Relaxed structures: SnGe7

In SnGe7, every Sn atom was replaced by Si or Pb. Each began in the structure of SnGe7, and the atoms and the lattice relaxed within its symmetry.

SnGe7 (R3), relaxed in r2SCAN:
{"group": "R3", "cell": {"a": 10.127, "c": 6.045}, "sites": [["Ge", "3a", 0, 0, 0.2726], ["Ge", "9b", 0.039, 0.7608, 0.774], ["Ge", "9b", 0.0987, 0.4019, 0.8978], ["Sn", "3a", 0, 0, 0.7121]]}

SnGe7 (R3), relaxed in PBEsol:
{"group": "R3", "cell": {"a": 10.108, "c": 5.971}, "sites": [["Ge", "3a", 0, 0, 0.2595], ["Ge", "9b", 0.0416, 0.7621, 0.7705], ["Ge", "9b", 0.0972, 0.4043, 0.9047], ["Sn", "3a", 0, 0, 0.7148]]}

SiGe7 (R3), relaxed in r2SCAN:
{"group": "R3", "cell": {"a": 9.779, "c": 6.006}, "sites": [["Ge", "3a", 0, 0, 0.3042], ["Ge", "9b", 0.0299, 0.7681, 0.7638], ["Ge", "9b", 0.1003, 0.3994, 0.902], ["Si", "3a", 0, 0, 0.6984]]}

PbGe7 (R3), relaxed in PBEsol:
{"group": "R3", "cell": {"a": 10.221, "c": 5.949}, "sites": [["Ge", "3a", 0, 0, 0.2115], ["Ge", "9b", 0.0436, 0.6143, 0.4376], ["Ge", "9b", 0.0958, 0.409, 0.9221], ["Pb", "3a", 0, 0, 0.7096]]}
